Relaxed structures: Mn2V2O7

A uniaxial stress strained Mn2V2O7 along [010]. Positive strain is tensile. Indices refer to the conventional cell of the ordered crystal (C2/m). The atoms and the rest of the lattice relaxed, so that the only stress is the imposed one.

Mn2V2O7 (C2/m), -2.4% uniaxial strain along [010], spin-polarized, relaxed in PBE (GPAW):
{"group": "C2/m", "cell": {"a": 6.459, "b": 8.568, "c": 5.107, "beta": 101.86}, "sites": [["Mn", "4g", 0, 0.187, 0], ["O", "2d", 0, 0.5, 0.5], ["O", "4i", 0.0779, 0, 0.2779], ["O", "8j", 0.2277, 0.3321, 0.2042], ["V", "4i", 0.2457, 0.5, 0.3987]]}

Mn2V2O7 (C2/m), -1.2% uniaxial strain along [010], spin-polarized, relaxed in PBE (GPAW):
{"group": "C2/m", "cell": {"a": 6.429, "b": 8.673, "c": 5.088, "beta": 101.92}, "sites": [["Mn", "4g", 0, 0.1865, 0], ["O", "2d", 0, 0.5, 0.5], ["O", "4i", 0.0775, 0, 0.278], ["O", "8j", 0.227, 0.3333, 0.2024], ["V", "4i", 0.246, 0.5, 0.3963]]}

Mn2V2O7 (C2/m), +1.2% uniaxial strain along [010], spin-polarized, relaxed in PBE (GPAW):
{"group": "C2/m", "cell": {"a": 6.378, "b": 8.884, "c": 5.046, "beta": 102.05}, "sites": [["Mn", "4g", 0, 0.1858, 0], ["O", "2d", 0, 0.5, 0.5], ["O", "4i", 0.077, 0, 0.2781], ["O", "8j", 0.2259, 0.3357, 0.1989], ["V", "4i", 0.2463, 0.5, 0.3918]]}

Mn2V2O7 (C2/m), +2.4% uniaxial strain along [010], spin-polarized, relaxed in PBE (GPAW):
{"group": "C2/m", "cell": {"a": 6.355, "b": 8.989, "c": 5.024, "beta": 102.1}, "sites": [["Mn", "4g", 0, 0.1856, 0], ["O", "2d", 0, 0.5, 0.5], ["O", "4i", 0.0768, 0, 0.2781], ["O", "8j", 0.2256, 0.3368, 0.1973], ["V", "4i", 0.2465, 0.5, 0.3897]]}

Mn2V2O7 (C2/m), +2.4% uniaxial strain along [010], other dimensions held, spin-polarized, relaxed in PBE (GPAW):
{"group": "C2/m", "cell": {"a": 6.404, "b": 8.989, "c": 5.068, "beta": 102.02}, "sites": [["Mn", "4g", 0, 0.1855, 0], ["O", "2d", 0, 0.5, 0.5], ["O", "4i", 0.0783, 0, 0.2801], ["O", "8j", 0.2258, 0.3376, 0.1981], ["V", "4i", 0.2456, 0.5, 0.391]]}
